Computed properties of CsCNO (Pnma)

CsCNO was built from CsCNS (Pnma) by replacing S by O.

Method
We optimised the atoms and lattice with plane-wave PBEsol in VASP, keeping the symmetry. We then ran the hybrid HSE06@PBE (GPAW) and mBJ (VASP) on the result. For comparison we relaxed it with the machine-learned potential MACE-MPA-0.

Computing times, on virtual CPUs of a shared server
Method | k-points | One run
PBEsol (VASP) | 3×4×3 | not given
mBJ (VASP) | 3×4×3 | not given
HSE06@PBE (GPAW) | 2×2×2 | 2.9 min on 6 CPUs
MACE-MPA-0 | n/a | under 1 s on 1 CPU
One run is the wall time to compute the 16-atom cell from scratch, at fixed geometry with those k-points, plus any analysis of its bands, orbitals and charges, which differs between methods.

The formation energy's elemental references include diamond-cubic C.

Structure
The crystal is orthorhombic, Pnma (No. 62), with a = 7.780 Å, b = 6.440 Å, c = 7.496 Å. Its sites are C 4c (0.168, 1/4, 0.535); N 4c (0.287, 1/4, 0.433); O 4c (0.048, 1/4, 0.640); Cs 4c (0.186, 1/4, 0.031). Cs has 2 C at 3.41, 4 N at 3.11 to 3.31 and 2 O at 3.09 to 3.12 Å.

Properties
Property | Method and value
Band gap (eV) | PBEsol gives 4.48, HSE06@PBE gives 5.88, mBJ gives 7.34
Formation energy (eV/atom) | PBEsol gives −1.005, MACE-MPA-0 gives −1.117
Volume per atom (Å³) | PBEsol gives 23.48, MACE-MPA-0 gives 25.21
Bulk modulus (GPa) | MACE-MPA-0 gives 14
Harmonic-mean electron mass (m_e) | PBEsol gives 0.575
Harmonic-mean hole mass (m_e) | PBEsol gives 3.17

In PBEsol the gap is direct; the valence edge is mainly N p and O p.

Stability
At 0 K, MACE-MPA-0 finds no imaginary vibration in a supercell of 32 atoms.